Trigonal SrSiBi2O8 from first principles

This crystal was modelled from SrSiV2O8 (P-3) by replacing V by Bi.

How was it computed?
PBEsol: plane-wave DFT (VASP), gave the structure
HSE06: hybrid DFT (VASP), relaxed for itself
PET-OMAD-S: machine-learned potential, relaxed for itself

Computing times, on virtual CPUs of a shared Intel Xeon server
Method | k-points | One run
PBEsol (VASP) | 5×5×4 | 1.7 min on 1 CPU
r2SCAN (VASP) | 5×5×4 | 3.4 min on 1 CPU
r2SCAN0 (VASP) | 3×3×2 | 2.7 min on 6 CPUs
HSE06 (VASP) | 3×3×3 | 4.7 min on 16 CPUs
PET-OMAD-S | n/a | under 1 s on 1 CPU
One run is the wall time to compute the 12-atom cell from scratch, at fixed geometry with those k-points, plus any analysis of its bands, orbitals and charges, which differs between methods. Semilocal runs correct the energies, forces and stresses of HSE06 (VASP) for a coarse k-mesh, and a single run's time leaves them out.

An atom moved by 0.9 Å as the cell relaxed, so its bonds may not be those that it was built with. A machine-learned potential finds that this structure, once disturbed, distorts and gains at least 50 meV per atom. Spin-orbit coupling is left out of the properties listed below, though the crystal holds Bi. The HSE06 k-mesh is coarse, which can put its gap about 0.1 eV off.

Where are the atoms?
data_SrSiBi2O8
_symmetry_space_group_name_H-M 'P-3'
_symmetry_Int_Tables_number 147
_cell_length_a 5.157
_cell_length_b 5.157
_cell_length_c 7.148
_cell_angle_alpha 90
_cell_angle_beta 90
_cell_angle_gamma 120
loop_
_atom_site_label
_atom_site_fract_x
_atom_site_fract_y
_atom_site_fract_z
O1 0.3333 0.6667 0.0279
O2 0.2935 0.0372 0.3513
Si1 0 0 0.5
Bi1 0.3333 0.6667 0.3028
Sr1 0 0 0

What does the calculation predict?
Property | PBEsol | HSE06 | PET-OMAD-S
Band gap (eV) | 0.06 | 1.92 | n/a
Formation energy (eV/atom) | −1.536 | −1.439 | n/a
Volume per atom (Å³) | 13.72 | 14.04 | 13.71
Harmonic-mean electron mass (m_e) | n/a | 0.413 | n/a

In GPAW, PBEsol gives a band gap of 0.16 eV. r2SCAN0 typically makes a semiconductor's gap 0.7 eV too wide. The hybrid r2SCAN0 in the program VASP disagrees on the band gap, giving 2.44 eV.

What is known of its stability?
At 0 K, PBEsol finds it unstable against strain.